Relaxed structures: Hf4TiSe8Te2

In Hf4TiSe8Te2, every Hf atom was replaced by Nb, Mo or Sn. Each began in the structure of Hf4TiSe8Te2, and the atoms and the lattice relaxed within its symmetry.

Hf4TiSe8Te2 (P3m1), relaxed in rev-vdW-DF2 (VASP):
{"group": "P3m1", "cell": {"a": 3.724, "c": 31.319}, "sites": [["Hf", "1a", 0, 0, 0.0004], ["Hf", "1a", 0, 0, 0.1958], ["Hf", "1a", 0, 0, 0.5913], ["Hf", "1a", 0, 0, 0.8034], ["Se", "1b", "1/3", "2/3", 0.0511], ["Se", "1b", "1/3", "2/3", 0.4479], ["Se", "1b", "1/3", "2/3", 0.854], ["Se", "1c", "2/3", "1/3", 0.1466], ["Se", "1c", "2/3", "1/3", 0.3543], ["Se", "1c", "2/3", "1/3", 0.5421], ["Se", "1c", "2/3", "1/3", 0.7526], ["Se", "1c", "2/3", "1/3", 0.9497], ["Te", "1b", "1/3", "2/3", 0.2572], ["Te", "1b", "1/3", "2/3", 0.6526], ["Ti", "1a", 0, 0, 0.4011]]}

Nb4TiSe8Te2 (P3m1), relaxed in rev-vdW-DF2 (VASP):
{"group": "P3m1", "cell": {"a": 3.513, "c": 31.597}, "sites": [["Nb", "1a", 0, 0, 0.0005], ["Nb", "1a", 0, 0, 0.1947], ["Nb", "1a", 0, 0, 0.5923], ["Nb", "1a", 0, 0, 0.8045], ["Se", "1b", "1/3", "2/3", 0.0528], ["Se", "1b", "1/3", "2/3", 0.4508], ["Se", "1b", "1/3", "2/3", 0.8569], ["Se", "1c", "2/3", "1/3", 0.1431], ["Se", "1c", "2/3", "1/3", 0.3525], ["Se", "1c", "2/3", "1/3", 0.5409], ["Se", "1c", "2/3", "1/3", 0.752], ["Se", "1c", "2/3", "1/3", 0.948], ["Te", "1b", "1/3", "2/3", 0.2558], ["Te", "1b", "1/3", "2/3", 0.6536], ["Ti", "1a", 0, 0, 0.4016]]}

Mo4TiSe8Te2 (P3m1), unstable to distortion according to a learned potential, relaxed in rev-vdW-DF2 (VASP):
{"group": "P3m1", "cell": {"a": 3.379, "c": 32.482}, "sites": [["Mo", "1a", 0, 0, 0.1917], ["Mo", "1a", 0, 0, 0.5933], ["Mo", "1a", 0, 0, 0.8063], ["Mo", "1a", 0, 0, 0.9995], ["Se", "1b", "1/3", "2/3", 0.0509], ["Se", "1b", "1/3", "2/3", 0.4522], ["Se", "1b", "1/3", "2/3", 0.8577], ["Se", "1c", "2/3", "1/3", 0.1414], ["Se", "1c", "2/3", "1/3", 0.3529], ["Se", "1c", "2/3", "1/3", 0.543], ["Se", "1c", "2/3", "1/3", 0.7549], ["Se", "1c", "2/3", "1/3", 0.9481], ["Te", "1b", "1/3", "2/3", 0.2519], ["Te", "1b", "1/3", "2/3", 0.6535], ["Ti", "1a", 0, 0, 0.4027]]}

Sn4TiSe8Te2 (P3m1), relaxed in rev-vdW-DF2 (VASP):
{"group": "P3m1", "cell": {"a": 3.84, "c": 31.158}, "sites": [["Se", "1b", "1/3", "2/3", 0.0525], ["Se", "1b", "1/3", "2/3", 0.4477], ["Se", "1b", "1/3", "2/3", 0.8549], ["Se", "1c", "2/3", "1/3", 0.1452], ["Se", "1c", "2/3", "1/3", 0.3569], ["Se", "1c", "2/3", "1/3", 0.5384], ["Se", "1c", "2/3", "1/3", 0.7512], ["Se", "1c", "2/3", "1/3", 0.9489], ["Sn", "1a", 0, 0, 0.0006], ["Sn", "1a", 0, 0, 0.1968], ["Sn", "1a", 0, 0, 0.5899], ["Sn", "1a", 0, 0, 0.8034], ["Te", "1b", "1/3", "2/3", 0.2589], ["Te", "1b", "1/3", "2/3", 0.6523], ["Ti", "1a", 0, 0, 0.4024]]}

Mo4TiSe8Te2 (P3m1), held on the lattice of Hf4TiSe8Te2, relaxed in r2SCAN+rVV10 (VASP):
{"group": "P3m1", "cell": {"a": 3.755, "c": 31.515}, "sites": [["Mo", "1a", 0, 0, 0.1875], ["Mo", "1a", 0, 0, 0.5967], ["Mo", "1a", 0, 0, 0.8068], ["Mo", "1a", 0, 0, 0.9982], ["Se", "1b", "1/3", "2/3", 0.045], ["Se", "1b", "1/3", "2/3", 0.4491], ["Se", "1b", "1/3", "2/3", 0.8535], ["Se", "1c", "2/3", "1/3", 0.1425], ["Se", "1c", "2/3", "1/3", 0.3571], ["Se", "1c", "2/3", "1/3", 0.5517], ["Se", "1c", "2/3", "1/3", 0.7601], ["Se", "1c", "2/3", "1/3", 0.9516], ["Te", "1b", "1/3", "2/3", 0.2438], ["Te", "1b", "1/3", "2/3", 0.6531], ["Ti", "1a", 0, 0, 0.4032]]}

Mo4TiSe8Te2 (P3m1), held on the lattice of Hf4TiSe8Te2, relaxed in rev-vdW-DF2 (VASP):
{"group": "P3m1", "cell": {"a": 3.724, "c": 31.322}, "sites": [["Mo", "1a", 0, 0, 0.1888], ["Mo", "1a", 0, 0, 0.5965], ["Mo", "1a", 0, 0, 0.8064], ["Mo", "1a", 0, 0, 0.9982], ["Se", "1b", "1/3", "2/3", 0.0462], ["Se", "1b", "1/3", "2/3", 0.45], ["Se", "1b", "1/3", "2/3", 0.8544], ["Se", "1c", "2/3", "1/3", 0.1422], ["Se", "1c", "2/3", "1/3", 0.3556], ["Se", "1c", "2/3", "1/3", 0.5499], ["Se", "1c", "2/3", "1/3", 0.7585], ["Se", "1c", "2/3", "1/3", 0.9503], ["Te", "1b", "1/3", "2/3", 0.2463], ["Te", "1b", "1/3", "2/3", 0.654], ["Ti", "1a", 0, 0, 0.4028]]}
